Relaxed structures: ZnTe

In ZnTe, a fraction x of the Zn atoms was replaced by Cd. Every composition used one cell of 8 atoms with 4 of these sites, and the atoms and the lattice relaxed.

ZnTe (F-43m), relaxed in LDA (VASP):
{"group": "F-43m", "cell": {"a": 6.006}, "sites": [["Te", "4d", 0.25, 0.25, 0.75], ["Zn", "4b", 0, 0, 0.5]]}

Zn3CdTe4 (P-43m), relaxed in LDA (VASP):
{"group": "P-43m", "cell": {"a": 6.111}, "sites": [["Cd", "1a", 0, 0, 0], ["Te", "4e", 0.2597, 0.2597, 0.2597], ["Zn", "3c", 0, 0.5, 0.5]]}

Zn3CdTe4 (P-43m), relaxed in PBEsol+D3(BJ) (SIESTA):
{"group": "P-43m", "cell": {"a": 6.151}, "sites": [["Cd", "1a", 0, 0, 0], ["Te", "4e", 0.259, 0.259, 0.259], ["Zn", "3c", 0, 0.5, 0.5]]}

ZnCdTe2 (P-4m2), relaxed in LDA (VASP):
{"group": "P-4m2", "cell": {"a": 4.378, "c": 6.258}, "sites": [["Cd", "1c", 0.5, 0.5, 0.5], ["Te", "2g", 0, 0.5, 0.7701], ["Zn", "1a", 0, 0, 0]]}

ZnCdTe2 (P-4m2), relaxed in PBEsol+D3(BJ) (SIESTA):
{"group": "P-4m2", "cell": {"a": 4.403, "c": 6.278}, "sites": [["Cd", "1c", 0.5, 0.5, 0.5], ["Te", "2g", 0, 0.5, 0.7688], ["Zn", "1a", 0, 0, 0]]}

ZnCd3Te4 (P-43m), relaxed in PBEsol+D3(BJ) (SIESTA):
{"group": "P-43m", "cell": {"a": 6.335}, "sites": [["Cd", "3d", 0, 0, 0.5], ["Te", "4e", 0.2597, 0.2597, 0.7403], ["Zn", "1b", 0.5, 0.5, 0.5]]}

CdTe (F-43m), relaxed in LDA (VASP):
{"group": "F-43m", "cell": {"a": 6.423}, "sites": [["Cd", "4b", 0, 0, 0.5], ["Te", "4d", 0.25, 0.25, 0.75]]}
